Relaxed structures: LuPtAl

Films of LuPtAl were cut with (001), (010) or (100) faces. Each has the bulk's composition, and bare surfaces. The in-plane lattice was held at the bulk's, and all atoms relaxed.

LuPtAl (Pnma), relaxed in r2SCAN:
{"group": "Pnma", "cell": {"a": 6.731, "b": 4.351, "c": 7.665}, "sites": [["Al", "4c", 0.145, 0.25, 0.4374], ["Lu", "4c", 0.0278, 0.25, 0.8192], ["Pt", "4c", 0.2309, 0.75, 0.6186]]}

LuPtAl (Pnma), relaxed in PBEsol:
{"group": "Pnma", "cell": {"a": 6.683, "b": 4.328, "c": 7.64}, "sites": [["Al", "4c", 0.1465, 0.25, 0.4372], ["Lu", "4c", 0.0277, 0.25, 0.8191], ["Pt", "4c", 0.2317, 0.75, 0.6178]]}

The (001) surface of LuPtAl (Pnma), 11.5 Å film, relaxed in r2SCAN:
18
Lattice="6.7315 0 0 0 4.3513 0 0 0 23.4033" pbc="T T F"
Lu 3.153 3.263 6.582
Pt 5.025 1.088 7.114
Al 0.861 1.088 7.388
Al 5.785 3.263 8.227
Pt 1.519 3.263 8.791
Lu 3.486 1.088 9.275
Lu 0.15 1.088 10.337
Pt 4.92 3.263 10.785
Al 2.387 3.263 11.23
Al 4.345 1.088 12.173
Pt 1.811 1.088 12.618
Lu 6.581 3.263 13.066
Lu 3.246 3.263 14.128
Pt 5.213 1.088 14.613
Al 0.946 1.088 15.176
Al 5.871 3.263 16.015
Pt 1.707 3.263 16.289
Lu 3.578 1.088 16.821

The (001) surface of LuPtAl (Pnma), 11.5 Å film, relaxed in PBEsol:
18
Lattice="6.6831 0 0 0 4.3282 0 0 0 23.4033" pbc="T T F"
Lu 3.154 3.246 6.599
Pt 4.992 1.082 7.129
Al 0.868 1.082 7.394
Al 5.734 3.246 8.263
Pt 1.521 3.246 8.788
Lu 3.465 1.082 9.288
Lu 0.151 1.082 10.34
Pt 4.889 3.246 10.794
Al 2.356 3.246 11.227
Al 4.327 1.082 12.176
Pt 1.794 1.082 12.609
Lu 6.532 3.246 13.064
Lu 3.219 3.246 14.115
Pt 5.162 1.082 14.615
Al 0.949 1.082 15.14
Al 5.815 3.246 16.01
Pt 1.691 3.246 16.275
Lu 3.529 1.082 16.804

The (010) surface of LuPtAl (Pnma), 8.7 Å film, relaxed in r2SCAN:
24
Lattice="7.6649 0 0 0 6.7315 0 0 0 19.4927" pbc="T T F"
Al 3.36 0.833 6.465
Al 0.472 4.199 6.465
Lu 6.387 0.154 6.58
Lu 5.11 3.519 6.58
Pt 1.003 1.763 6.681
Pt 2.829 5.129 6.681
Pt 4.762 1.553 8.621
Pt 6.736 4.918 8.621
Al 7.188 2.384 8.672
Lu 2.435 3.159 8.687
Al 4.309 5.75 8.672
Lu 1.397 6.525 8.687
Lu 6.268 0.207 10.806
Al 3.356 0.981 10.821
Lu 5.23 3.572 10.806
Al 0.477 4.347 10.821
Pt 0.929 1.813 10.872
Pt 2.903 5.179 10.872
Pt 4.835 1.603 12.812
Pt 6.662 4.968 12.812
Lu 2.555 3.212 12.913
Lu 1.278 6.578 12.913
Al 7.193 2.533 13.028
Al 4.305 5.898 13.028

The (010) surface of LuPtAl (Pnma), 8.7 Å film, relaxed in PBEsol:
24
Lattice="7.6399 0 0 0 6.6831 0 0 0 19.4927" pbc="T T F"
Al 3.337 0.851 6.474
Al 0.483 4.192 6.474
Lu 6.355 0.159 6.599
Lu 5.105 3.5 6.599
Pt 0.984 1.753 6.693
Pt 2.836 5.095 6.693
Pt 4.734 1.545 8.625
Pt 6.726 4.887 8.625
Al 7.161 2.355 8.685
Lu 2.423 3.141 8.688
Al 4.299 5.697 8.685
Lu 1.397 6.483 8.688
Lu 6.243 0.2 10.804
Al 3.341 0.986 10.808
Lu 5.217 3.542 10.804
Al 0.479 4.328 10.808
Pt 0.914 1.796 10.867
Pt 2.906 5.138 10.867
Pt 4.804 1.588 12.8
Pt 6.656 4.93 12.8
Lu 2.535 3.183 12.893
Lu 1.285 6.525 12.893
Al 7.157 2.491 13.019
Al 4.303 5.832 13.019

The (100) surface of LuPtAl (Pnma), 10.0 Å film, relaxed in r2SCAN:
18
Lattice="4.3513 0 0 0 7.6649 0 0 0 22.6551" pbc="T T F"
Lu 1.088 5.239 6.691
Al 1.088 0.548 7.371
Pt 3.263 6.706 7.743
Pt 1.088 2.948 8.195
Al 3.263 4.304 8.675
Lu 3.263 1.401 9.378
Lu 1.088 6.25 9.842
Al 1.088 3.35 10.685
Pt 3.263 4.709 11.222
Pt 1.088 0.877 11.433
Al 3.263 7.183 11.971
Lu 3.263 2.418 12.813
Lu 1.088 5.234 13.277
Al 1.088 0.471 13.98
Pt 3.263 6.781 14.46
Pt 1.088 2.874 14.912
Al 3.263 4.381 15.284
Lu 3.263 1.407 15.964

The (100) surface of LuPtAl (Pnma), 10.0 Å film, relaxed in PBEsol:
18
Lattice="4.3282 0 0 0 7.6399 0 0 0 22.6551" pbc="T T F"
Lu 1.082 5.228 6.719
Al 1.082 0.551 7.403
Pt 3.246 6.687 7.777
Pt 1.082 2.944 8.211
Al 3.246 4.283 8.688
Lu 3.246 1.397 9.397
Lu 1.082 6.228 9.846
Al 1.082 3.335 10.701
Pt 3.246 4.688 11.231
Pt 1.082 0.868 11.424
Al 3.246 7.155 11.955
Lu 3.246 2.408 12.809
Lu 1.082 5.217 13.258
Al 1.082 0.463 13.967
Pt 3.246 6.764 14.444
Pt 1.082 2.867 14.879
Al 3.246 4.37 15.252
Lu 3.246 1.408 15.936
